Relaxed structures: SiO2

In SiO2, one Si atom in 16 was replaced by Be, Cr or Pd. All runs used one cell of 48 atoms, in which the atoms and the lattice relaxed.

Be substituting for Si in SiO2 (I-42d), 1 in 16, spin-polarized, relaxed in HSE06:
{"group": "I-4", "cell": {"a": 9.883, "c": 14.888}, "sites": [["Be", "2c", 0, 0.5, 0.25], ["O", "8g", 0.036, 0.8693, 0.1845], ["O", "8g", 0.0366, 0.8716, 0.6933], ["O", "8g", 0.0397, 0.3884, 0.1786], ["O", "8g", 0.0565, 0.3783, 0.6882], ["O", "8g", 0.1073, 0.7078, 0.5624], ["O", "8g", 0.1096, 0.2151, 0.0501], ["O", "8g", 0.1407, 0.1974, 0.5704], ["O", "8g", 0.1426, 0.7029, 0.0648], ["Si", "2d", 0, 0.5, 0.75], ["Si", "4e", 0, 0, 0.2449], ["Si", "8g", 0.008, 0.7419, 0.1194], ["Si", "8g", 0.0134, 0.2489, 0.6287], ["Si", "8g", 0.2365, 0.744, 0.5015]]}

Be substituting for Si in SiO2 (I-42d), 1 in 16, spin-polarized, relaxed in PBEsol:
{"group": "I-4", "cell": {"a": 9.903, "c": 14.868}, "sites": [["Be", "2c", 0, 0.5, 0.25], ["O", "8g", 0.0396, 0.3847, 0.1809], ["O", "8g", 0.0419, 0.8713, 0.1871], ["O", "8g", 0.0428, 0.8723, 0.6899], ["O", "8g", 0.0567, 0.3775, 0.6882], ["O", "8g", 0.1093, 0.7015, 0.5606], ["O", "8g", 0.1115, 0.2087, 0.0536], ["O", "8g", 0.1383, 0.1965, 0.5691], ["O", "8g", 0.1406, 0.7036, 0.0647], ["Si", "2d", 0, 0.5, 0.75], ["Si", "4e", 0, 0, 0.2485], ["Si", "8g", 0.0078, 0.7445, 0.1216], ["Si", "8g", 0.0107, 0.25, 0.627], ["Si", "8g", 0.2388, 0.7431, 0.5004]]}

Be substituting for Si in SiO2 (I-42d), 1 in 16, spin-polarized, relaxed in r2SCAN:
{"group": "I-4", "cell": {"a": 9.776, "c": 14.845}, "sites": [["Be", "2c", 0, 0.5, 0.25], ["O", "8g", 0.0438, 0.8701, 0.1862], ["O", "8g", 0.0445, 0.8719, 0.6913], ["O", "8g", 0.0448, 0.387, 0.1794], ["O", "8g", 0.06, 0.3779, 0.6882], ["O", "8g", 0.1098, 0.7001, 0.5618], ["O", "8g", 0.1121, 0.2068, 0.0531], ["O", "8g", 0.1379, 0.1929, 0.5692], ["O", "8g", 0.1404, 0.6986, 0.0641], ["Si", "2d", 0, 0.5, 0.75], ["Si", "4e", 0, 0, 0.247], ["Si", "8g", 0.0074, 0.7433, 0.1207], ["Si", "8g", 0.0111, 0.2495, 0.6277], ["Si", "8g", 0.2384, 0.7443, 0.5007]]}

Be substituting for Si in SiO2 (I-42d), 1 in 16, spin-polarized, relaxed in r2SCAN+rVV10:
{"group": "I-4", "cell": {"a": 9.595, "c": 14.828}, "sites": [["Be", "2c", 0, 0.5, 0.25], ["O", "8g", 0.0516, 0.8695, 0.1864], ["O", "8g", 0.0517, 0.3894, 0.1783], ["O", "8g", 0.0521, 0.8717, 0.6915], ["O", "8g", 0.0661, 0.3779, 0.6883], ["O", "8g", 0.1108, 0.6931, 0.5621], ["O", "8g", 0.1138, 0.1999, 0.0547], ["O", "8g", 0.1362, 0.1856, 0.5688], ["O", "8g", 0.1395, 0.6913, 0.0629], ["Si", "2d", 0, 0.5, 0.75], ["Si", "4e", 0, 0, 0.2468], ["Si", "8g", 0.0073, 0.7425, 0.1207], ["Si", "8g", 0.0101, 0.2494, 0.6277], ["Si", "8g", 0.2387, 0.7451, 0.5002]]}

Cr substituting for Si in SiO2 (I-42d), 1 in 16, spin-polarized, relaxed in HSE06:
{"group": "I-4", "cell": {"a": 10.06, "c": 14.712}, "sites": [["Cr", "2c", 0, 0.5, 0.25], ["O", "8g", 0.0375, 0.8748, 0.187], ["O", "8g", 0.0377, 0.8747, 0.6872], ["O", "8g", 0.0404, 0.3755, 0.6872], ["O", "8g", 0.061, 0.3701, 0.1834], ["O", "8g", 0.1215, 0.7048, 0.0657], ["O", "8g", 0.124, 0.2132, 0.5605], ["O", "8g", 0.1256, 0.2007, 0.0569], ["O", "8g", 0.1281, 0.7108, 0.5641], ["Si", "2d", 0, 0.5, 0.75], ["Si", "4e", 0, 0, 0.25], ["Si", "8g", 0.0003, 0.7492, 0.6246], ["Si", "8g", 0.0064, 0.2471, 0.1229], ["Si", "8g", 0.2457, 0.7478, 0.0029]]}

Cr substituting for Si in SiO2 (I-42d), 1 in 16, spin-polarized, relaxed in PBEsol:
{"group": "I-4", "cell": {"a": 9.997, "c": 14.729}, "sites": [["Cr", "2c", 0, 0.5, 0.25], ["O", "8g", 0.0437, 0.8747, 0.187], ["O", "8g", 0.0439, 0.8747, 0.6873], ["O", "8g", 0.0461, 0.3754, 0.6872], ["O", "8g", 0.0654, 0.37, 0.1837], ["O", "8g", 0.1214, 0.6996, 0.0652], ["O", "8g", 0.1239, 0.2072, 0.5606], ["O", "8g", 0.1257, 0.1956, 0.0575], ["O", "8g", 0.1283, 0.7049, 0.564], ["Si", "2d", 0, 0.5, 0.75], ["Si", "4e", 0, 0, 0.25], ["Si", "8g", 0.0005, 0.7492, 0.6246], ["Si", "8g", 0.006, 0.2472, 0.123], ["Si", "8g", 0.2458, 0.7479, 0.0026]]}

Cr substituting for Si in SiO2 (I-42d), 1 in 16, spin-polarized, relaxed in r2SCAN:
{"group": "I-4", "cell": {"a": 9.918, "c": 14.682}, "sites": [["Cr", "2c", 0, 0.5, 0.25], ["O", "8g", 0.0444, 0.8746, 0.1871], ["O", "8g", 0.0448, 0.8746, 0.6872], ["O", "8g", 0.0476, 0.3756, 0.6871], ["O", "8g", 0.068, 0.3697, 0.1833], ["O", "8g", 0.121, 0.6984, 0.0655], ["O", "8g", 0.1239, 0.2064, 0.5602], ["O", "8g", 0.1258, 0.194, 0.0573], ["O", "8g", 0.1285, 0.7035, 0.5642], ["Si", "2d", 0, 0.5, 0.75], ["Si", "4e", 0, 0, 0.2501], ["Si", "8g", 0.0003, 0.749, 0.6245], ["Si", "8g", 0.0065, 0.247, 0.123], ["Si", "8g", 0.2455, 0.7478, 0.0029]]}

Cr substituting for Si in SiO2 (I-42d), 1 in 16, spin-polarized, relaxed in r2SCAN+rVV10:
{"group": "I-4", "cell": {"a": 9.754, "c": 14.649}, "sites": [["Cr", "2c", 0, 0.5, 0.25], ["O", "8g", 0.0512, 0.8745, 0.1873], ["O", "8g", 0.0518, 0.8746, 0.687], ["O", "8g", 0.0542, 0.3756, 0.6871], ["O", "8g", 0.0736, 0.3695, 0.1835], ["O", "8g", 0.1208, 0.6924, 0.0652], ["O", "8g", 0.1237, 0.1999, 0.5601], ["O", "8g", 0.126, 0.1878, 0.0578], ["O", "8g", 0.1287, 0.6965, 0.5641], ["Si", "2d", 0, 0.5, 0.75], ["Si", "4e", 0, 0, 0.2503], ["Si", "8g", 0.0005, 0.7489, 0.6244], ["Si", "8g", 0.0064, 0.2469, 0.1232], ["Si", "8g", 0.2454, 0.748, 0.0028]]}

Pd substituting for Si in SiO2 (I-42d), 1 in 16, spin-polarized, relaxed in HSE06:
{"group": "I-4", "cell": {"a": 10.149, "c": 14.257}, "sites": [["O", "8g", 0.0226, 0.6271, 0.3145], ["O", "8g", 0.039, 0.1214, 0.8077], ["O", "8g", 0.0406, 0.1223, 0.3237], ["O", "8g", 0.0878, 0.6514, 0.797], ["O", "8g", 0.0904, 0.2957, 0.9339], ["O", "8g", 0.0995, 0.7657, 0.4566], ["O", "8g", 0.1494, 0.8154, 0.9294], ["O", "8g", 0.1566, 0.2893, 0.434], ["Pd", "2d", 0, 0.5, 0.75], ["Si", "2c", 0, 0.5, 0.25], ["Si", "4e", 0, 0, 0.2591], ["Si", "8g", 0.019, 0.2548, 0.3828], ["Si", "8g", 0.0259, 0.762, 0.8681], ["Si", "8g", 0.2208, 0.2639, 0.9956]]}

Pd substituting for Si in SiO2 (I-42d), 1 in 16, spin-polarized, relaxed in PBEsol:
{"group": "I-4", "cell": {"a": 10.093, "c": 14.246}, "sites": [["O", "8g", 0.0297, 0.6274, 0.3148], ["O", "8g", 0.0455, 0.1211, 0.8076], ["O", "8g", 0.0477, 0.1219, 0.324], ["O", "8g", 0.0904, 0.2994, 0.9339], ["O", "8g", 0.0914, 0.6528, 0.7959], ["O", "8g", 0.1002, 0.772, 0.4571], ["O", "8g", 0.149, 0.8201, 0.9284], ["O", "8g", 0.1564, 0.2962, 0.4345], ["Pd", "2d", 0, 0.5, 0.75], ["Si", "2c", 0, 0.5, 0.25], ["Si", "4e", 0, 0, 0.2595], ["Si", "8g", 0.0188, 0.255, 0.3831], ["Si", "8g", 0.025, 0.7624, 0.8674], ["Si", "8g", 0.2213, 0.2628, 0.9958]]}

Pd substituting for Si in SiO2 (I-42d), 1 in 16, spin-polarized, relaxed in r2SCAN:
{"group": "I-4", "cell": {"a": 10.024, "c": 14.214}, "sites": [["O", "8g", 0.0304, 0.3727, 0.6851], ["O", "8g", 0.0448, 0.8785, 0.1922], ["O", "8g", 0.0477, 0.878, 0.6764], ["O", "8g", 0.0894, 0.699, 0.0665], ["O", "8g", 0.0942, 0.3475, 0.2028], ["O", "8g", 0.0996, 0.2279, 0.5427], ["O", "8g", 0.1494, 0.1785, 0.0707], ["O", "8g", 0.1574, 0.7039, 0.5661], ["Pd", "2c", 0, 0.5, 0.25], ["Si", "2d", 0, 0.5, 0.75], ["Si", "4e", 0, 0, 0.2591], ["Si", "8g", 0.0191, 0.745, 0.6169], ["Si", "8g", 0.0264, 0.2376, 0.1322], ["Si", "8g", 0.2204, 0.7364, 0.0048]]}

Pd substituting for Si in SiO2 (I-42d), 1 in 16, spin-polarized, relaxed in r2SCAN+rVV10:
{"group": "I-4", "cell": {"a": 9.885, "c": 14.147}, "sites": [["O", "8g", 0.037, 0.3724, 0.6848], ["O", "8g", 0.0505, 0.8784, 0.192], ["O", "8g", 0.0544, 0.8783, 0.6766], ["O", "8g", 0.0884, 0.6938, 0.0667], ["O", "8g", 0.0985, 0.3468, 0.2035], ["O", "8g", 0.0997, 0.2219, 0.5421], ["O", "8g", 0.1495, 0.1732, 0.0711], ["O", "8g", 0.1581, 0.6976, 0.5661], ["Pd", "2c", 0, 0.5, 0.25], ["Si", "2d", 0, 0.5, 0.75], ["Si", "4e", 0, 0, 0.259], ["Si", "8g", 0.0193, 0.7449, 0.6167], ["Si", "8g", 0.0265, 0.2373, 0.1326], ["Si", "8g", 0.22, 0.7366, 0.0049]]}
